Relaxed structures: HfZr2MoN4

In HfZr2MoN4, one N atom in 16 (next to 3 Hf and 3 Mo) was replaced by C or P. All runs used one cell of 32 atoms, in which the atoms and the lattice relaxed.

HfZr2MoN4 (P3m1), relaxed in PBEsol (our DFT code):
{"group": "P3m1", "cell": {"a": 3.071, "c": 10.926}, "sites": [["Hf", "1c", "2/3", "1/3", 0.3751], ["Mo", "1a", 0, 0, 0.1244], ["N", "1b", "1/3", "2/3", 0.0107], ["N", "1b", "1/3", "2/3", 0.2441], ["N", "1b", "1/3", "2/3", 0.4963], ["N", "1b", "1/3", "2/3", 0.7501], ["Zr", "1a", 0, 0, 0.6241], ["Zr", "1c", "2/3", "1/3", 0.8752]]}

HfZr2MoN4 (P3m1), relaxed in GAM (VASP):
{"group": "P3m1", "cell": {"a": 3.109, "c": 11.079}, "sites": [["Hf", "1c", "2/3", "1/3", 0.3756], ["Mo", "1a", 0, 0, 0.1241], ["N", "1b", "1/3", "2/3", 0.012], ["N", "1b", "1/3", "2/3", 0.2452], ["N", "1b", "1/3", "2/3", 0.4957], ["N", "1b", "1/3", "2/3", 0.7493], ["Zr", "1a", 0, 0, 0.6235], ["Zr", "1c", "2/3", "1/3", 0.8746]]}

HfZr2MoN4 (P3m1), relaxed in r2SCAN+SOC (our DFT code):
{"group": "P3m1", "cell": {"a": 3.088, "c": 11.036}, "sites": [["Hf", "1c", "2/3", "1/3", 0.3759], ["Mo", "1a", 0, 0, 0.1246], ["N", "1b", "1/3", "2/3", 0.0112], ["N", "1b", "1/3", "2/3", 0.2448], ["N", "1b", "1/3", "2/3", 0.4963], ["N", "1b", "1/3", "2/3", 0.7491], ["Zr", "1a", 0, 0, 0.6236], ["Zr", "1c", "2/3", "1/3", 0.8745]]}

HfZr2MoN4 (P3m1), relaxed in HSE06 (our DFT code):
{"group": "P3m1", "cell": {"a": 3.075, "c": 10.967}, "sites": [["Hf", "1c", "2/3", "1/3", 0.3763], ["Mo", "1a", 0, 0, 0.1247], ["N", "1b", "1/3", "2/3", 0.0114], ["N", "1b", "1/3", "2/3", 0.2427], ["N", "1b", "1/3", "2/3", 0.4974], ["N", "1b", "1/3", "2/3", 0.749], ["Zr", "1a", 0, 0, 0.6241], ["Zr", "1c", "2/3", "1/3", 0.8744]]}

C substituting for N (next to 3 Hf and 3 Mo) in HfZr2MoN4 (P3m1), 1 in 16, relaxed in r2SCAN (our DFT code):
{"group": "P3m1", "cell": {"a": 6.181, "c": 11.041}, "sites": [["C", "1a", 0, 0, 0.7604], ["Hf", "1c", "2/3", "1/3", 0.624], ["Hf", "3d", 0.1665, 0.3329, 0.6245], ["Mo", "1b", "1/3", "2/3", 0.8742], ["Mo", "3d", 0.3282, 0.1641, 0.8739], ["N", "1a", 0, 0, 0.2503], ["N", "1a", 0, 0, 0.5019], ["N", "1a", 0, 0, 0.9903], ["N", "3d", 0.0022, 0.5011, 0.9892], ["N", "3d", 0.5, 0, 0.2503], ["N", "3d", 0.5004, 0.0008, 0.7567], ["N", "3d", 0.5006, 0.0011, 0.5033], ["Zr", "1b", "1/3", "2/3", 0.3764], ["Zr", "1c", "2/3", "1/3", 0.1251], ["Zr", "3d", 0.167, 0.3339, 0.1255], ["Zr", "3d", 0.3331, 0.1666, 0.3757]]}

C substituting for N (next to 3 Hf and 3 Mo) in HfZr2MoN4 (P3m1), 1 in 16, relaxed in PBEsol (our DFT code):
{"group": "P3m1", "cell": {"a": 6.144, "c": 10.939}, "sites": [["C", "1a", 0, 0, 0.7606], ["Hf", "1c", "2/3", "1/3", 0.6245], ["Hf", "3d", 0.1665, 0.3329, 0.6251], ["Mo", "1b", "1/3", "2/3", 0.8739], ["Mo", "3d", 0.33, 0.165, 0.8742], ["N", "1a", 0, 0, 0.2494], ["N", "1a", 0, 0, 0.502], ["N", "1a", 0, 0, 0.991], ["N", "3d", 0.0001, 0.5, 0.2494], ["N", "3d", 0.0022, 0.5011, 0.9899], ["N", "3d", 0.5004, 0.0007, 0.7572], ["N", "3d", 0.5005, 0.0011, 0.5032], ["Zr", "1b", "1/3", "2/3", 0.376], ["Zr", "1c", "2/3", "1/3", 0.1248], ["Zr", "3d", 0.1669, 0.3337, 0.1248], ["Zr", "3d", 0.3332, 0.1666, 0.3754]]}

C substituting for N (next to 3 Hf and 3 Mo) in HfZr2MoN4 (P3m1), 1 in 16, relaxed in GAM (VASP):
{"group": "P3m1", "cell": {"a": 6.218, "c": 11.08}, "sites": [["C", "1a", 0, 0, 0.7613], ["Hf", "1c", "2/3", "1/3", 0.6243], ["Hf", "3d", 0.166, 0.3321, 0.6251], ["Mo", "1b", "1/3", "2/3", 0.8741], ["Mo", "3d", 0.3223, 0.1611, 0.873], ["N", "1a", 0, 0, 0.2501], ["N", "1a", 0, 0, 0.5026], ["N", "1a", 0, 0, 0.9891], ["N", "3d", 0.0027, 0.5014, 0.9886], ["N", "3d", 0.5, 0.0001, 0.2501], ["N", "3d", 0.5005, 0.001, 0.7568], ["N", "3d", 0.5005, 0.001, 0.5041], ["Zr", "1b", "1/3", "2/3", 0.3766], ["Zr", "1c", "2/3", "1/3", 0.1246], ["Zr", "3d", 0.1671, 0.3342, 0.1255], ["Zr", "3d", 0.3331, 0.1666, 0.3759]]}

C substituting for N (next to 3 Hf and 3 Mo) in HfZr2MoN4 (P3m1), 1 in 16, relaxed in r2SCAN+SOC (our DFT code):
{"group": "P3m1", "cell": {"a": 6.18, "c": 11.04}, "sites": [["C", "1a", 0, 0, 0.7603], ["Hf", "1c", "2/3", "1/3", 0.6238], ["Hf", "3d", 0.1664, 0.3329, 0.6243], ["Mo", "1b", "1/3", "2/3", 0.8742], ["Mo", "3d", 0.3283, 0.1641, 0.8739], ["N", "1a", 0, 0, 0.2505], ["N", "1a", 0, 0, 0.5019], ["N", "1a", 0, 0, 0.9901], ["N", "3d", 0, 0.5, 0.2505], ["N", "3d", 0.0022, 0.5011, 0.989], ["N", "3d", 0.5004, 0.0007, 0.7567], ["N", "3d", 0.5006, 0.0012, 0.5034], ["Zr", "1b", "1/3", "2/3", 0.3765], ["Zr", "1c", "2/3", "1/3", 0.1252], ["Zr", "3d", 0.167, 0.3339, 0.1256], ["Zr", "3d", 0.3331, 0.1666, 0.3758]]}

C substituting for N (next to 3 Hf and 3 Mo) in HfZr2MoN4 (P3m1), 1 in 16, relaxed in HSE06 (our DFT code):
{"group": "P3m1", "cell": {"a": 6.153, "c": 10.987}, "sites": [["C", "1a", 0, 0, 0.7622], ["Hf", "1c", "2/3", "1/3", 0.623], ["Hf", "3d", 0.1663, 0.3326, 0.6234], ["Mo", "1b", "1/3", "2/3", 0.8746], ["Mo", "3d", 0.3302, 0.1651, 0.8746], ["N", "1a", 0, 0, 0.251], ["N", "1a", 0, 0, 0.5008], ["N", "1a", 0, 0, 0.9882], ["N", "3d", 0.0002, 0.5001, 0.2509], ["N", "3d", 0.0027, 0.5014, 0.9872], ["N", "3d", 0.5005, 0.0009, 0.7595], ["N", "3d", 0.5005, 0.0011, 0.5021], ["Zr", "1b", "1/3", "2/3", 0.3765], ["Zr", "1c", "2/3", "1/3", 0.1258], ["Zr", "3d", 0.1669, 0.3338, 0.1262], ["Zr", "3d", 0.3331, 0.1666, 0.3755]]}

P substituting for N (next to 3 Hf and 3 Mo) in HfZr2MoN4 (P3m1), 1 in 16, relaxed in r2SCAN (our DFT code):
{"group": "P3m1", "cell": {"a": 6.294, "c": 11.018}, "sites": [["Hf", "1c", "2/3", "1/3", 0.6281], ["Hf", "3d", 0.1709, 0.3419, 0.6184], ["Mo", "1b", "1/3", "2/3", 0.8634], ["Mo", "3d", 0.3834, 0.1917, 0.8872], ["N", "1a", 0, 0, 0.0028], ["N", "1a", 0, 0, 0.2506], ["N", "1a", 0, 0, 0.5012], ["N", "3d", 0.0009, 0.5004, 0.2488], ["N", "3d", 0.0072, 0.5036, 0.7484], ["N", "3d", 0.0277, 0.5139, 0.9935], ["N", "3d", 0.5024, 0.0048, 0.4998], ["P", "1a", 0, 0, 0.7752], ["Zr", "1b", "1/3", "2/3", 0.3729], ["Zr", "1c", "2/3", "1/3", 0.1238], ["Zr", "3d", 0.166, 0.332, 0.1236], ["Zr", "3d", 0.3331, 0.1665, 0.3743]]}

P substituting for N (next to 3 Hf and 3 Mo) in HfZr2MoN4 (P3m1), 1 in 16, relaxed in PBEsol (our DFT code):
{"group": "P3m1", "cell": {"a": 6.247, "c": 10.932}, "sites": [["Hf", "1c", "2/3", "1/3", 0.628], ["Hf", "3d", 0.1711, 0.3423, 0.6185], ["Mo", "1b", "1/3", "2/3", 0.8646], ["Mo", "3d", 0.3799, 0.19, 0.8862], ["N", "1a", 0, 0, 0.2495], ["N", "1a", 0, 0, 0.5009], ["N", "1a", 0, 0, 0.9994], ["N", "3d", 0.0007, 0.5004, 0.2488], ["N", "3d", 0.006, 0.503, 0.7505], ["N", "3d", 0.0238, 0.5119, 0.994], ["N", "3d", 0.5024, 0.0047, 0.4998], ["P", "1a", 0, 0, 0.7744], ["Zr", "1b", "1/3", "2/3", 0.3727], ["Zr", "1c", "2/3", "1/3", 0.1243], ["Zr", "3d", 0.1663, 0.3326, 0.1236], ["Zr", "3d", 0.3331, 0.1665, 0.374]]}

P substituting for N (next to 3 Hf and 3 Mo) in HfZr2MoN4 (P3m1), 1 in 16, relaxed in GAM (VASP):
{"group": "P3m1", "cell": {"a": 6.325, "c": 11.039}, "sites": [["Hf", "1c", "2/3", "1/3", 0.6315], ["Hf", "3d", 0.1694, 0.3388, 0.6191], ["Mo", "1b", "1/3", "2/3", 0.8598], ["Mo", "3d", 0.3807, 0.1904, 0.8873], ["N", "1a", 0, 0, 0.0011], ["N", "1a", 0, 0, 0.2504], ["N", "1a", 0, 0, 0.502], ["N", "3d", 0.001, 0.5005, 0.2486], ["N", "3d", 0.0082, 0.5041, 0.7483], ["N", "3d", 0.0303, 0.5151, 0.9921], ["N", "3d", 0.5027, 0.0053, 0.5009], ["P", "1a", 0, 0, 0.7768], ["Zr", "1b", "1/3", "2/3", 0.3736], ["Zr", "1c", "2/3", "1/3", 0.1215], ["Zr", "3d", 0.166, 0.3319, 0.1237], ["Zr", "3d", 0.3337, 0.1668, 0.3744]]}

P substituting for N (next to 3 Hf and 3 Mo) in HfZr2MoN4 (P3m1), 1 in 16, relaxed in r2SCAN+SOC (our DFT code):
{"group": "P3m1", "cell": {"a": 6.295, "c": 11.013}, "sites": [["Hf", "1c", "2/3", "1/3", 0.6281], ["Hf", "3d", 0.1708, 0.3417, 0.6184], ["Mo", "1b", "1/3", "2/3", 0.8628], ["Mo", "3d", 0.3837, 0.1919, 0.8874], ["N", "1a", 0, 0, 0.003], ["N", "1a", 0, 0, 0.2508], ["N", "1a", 0, 0, 0.5015], ["N", "3d", 0.001, 0.5005, 0.2488], ["N", "3d", 0.007, 0.5035, 0.7482], ["N", "3d", 0.0283, 0.5142, 0.9933], ["N", "3d", 0.5024, 0.0047, 0.4999], ["P", "1a", 0, 0, 0.7753], ["Zr", "1b", "1/3", "2/3", 0.373], ["Zr", "1c", "2/3", "1/3", 0.1237], ["Zr", "3d", 0.166, 0.3319, 0.1235], ["Zr", "3d", 0.3331, 0.1665, 0.3743]]}

P substituting for N (next to 3 Hf and 3 Mo) in HfZr2MoN4 (P3m1), 1 in 16, relaxed in HSE06 (our DFT code):
{"group": "P3m1", "cell": {"a": 6.274, "c": 10.933}, "sites": [["Hf", "1c", "2/3", "1/3", 0.628], ["Hf", "3d", 0.1706, 0.3412, 0.6187], ["Mo", "1b", "1/3", "2/3", 0.8626], ["Mo", "3d", 0.3855, 0.1928, 0.8881], ["N", "1a", 0, 0, 0.002], ["N", "1a", 0, 0, 0.2505], ["N", "1a", 0, 0, 0.5007], ["N", "3d", 0.0014, 0.5007, 0.2485], ["N", "3d", 0.0055, 0.5028, 0.7493], ["N", "3d", 0.0306, 0.5153, 0.9934], ["N", "3d", 0.5022, 0.0045, 0.4991], ["P", "1a", 0, 0, 0.7773], ["Zr", "1b", "1/3", "2/3", 0.3729], ["Zr", "1c", "2/3", "1/3", 0.1232], ["Zr", "3d", 0.166, 0.3319, 0.1231], ["Zr", "3d", 0.3331, 0.1665, 0.374]]}
